Magnetic moments of V10Ge3Si3 (Fmm2)

The starting structure is Materials Project mp-1216775.

VASP relaxed the atoms and the lattice in PBE, with PBE PAW potentials (Si, V_pv, Ge_d), a 520 eV cutoff, Gaussian smearing of 0.1 eV and 6×6×6 k-points along the computed cell's own vectors. The spins are collinear and spin–orbit coupling is left out, so no moment has an orbital part. An atom's moment is the part within a sphere round it, so the atoms' moments needn't add up to the cell's.

Computing times, on virtual CPUs of a shared Intel Xeon server
Method | k-points | Work | Runs | Total CPU time
PBE (VASP) | 6×6×6 | 1 cell of 16 atoms, relaxed | 4 | 4.5 h
A total includes any relaxation, mostly from another method's geometry, and further runs for band edges, spin states, other properties or references, whose cells and meshes can differ.

The PBE formation energy is against the pure elements, each relaxed by the same method, and has no fitted corrections. In a test on known compounds, such values lay typically 0.05 eV per atom from measured enthalpies, and over 0.18 in one case of ten. It doesn't show whether the crystal is stable against other compounds.

The crystal is orthorhombic, Fmm2 (No. 42), with a = 4.814 Å, b = 13.379 Å, c = 13.433 Å. These and the sites are of the conventional cell, and the computed one has 16 atoms.

Element | Site | Position | Spin moment in PBE (μB)
Si | 4a | 0, 0, 0.3343 | 0.00
Si | 8c | 0, 0.1651, 0.0004 | 0.00
V | 8c | 0, 0.1734, 0.4038 | 0.00
V | 8c | 0, 0.3248, 0.0957 | 0.00
V | 8c | 0, 0.0977, 0.1729 | 0.00
V | 8c | 0, 0.4026, 0.3293 | 0.00
V | 8d | 0.2518, 0, 0.4978 | 0.00
Ge | 8b | 1/4, 1/4, 0.2502 | 0.00
Ge | 4a | 0, 0, 0.6655 | 0.00

Net spin moment of the 16-atom cell: PBE gives 0.00 μB
Formation energy: PBE gives −0.459 eV/atom
Volume: PBE gives 13.52 Å³ per atom

In PBE the state given has no atom with a moment of 0.1 μB or more, and no gap or one of under 0.1 eV. Its spins started with sizes of 2.5 μB on V. The crystal was first relaxed from a start with parallel spins, and two other patterns of signs were then tried at that geometry. Both ended with much the same moments as the first. An order that wasn't tried may lie lower. The relaxation kept the symmetry of the atoms and their starting spins. Any distortions of under 0.02 Å were then averaged out.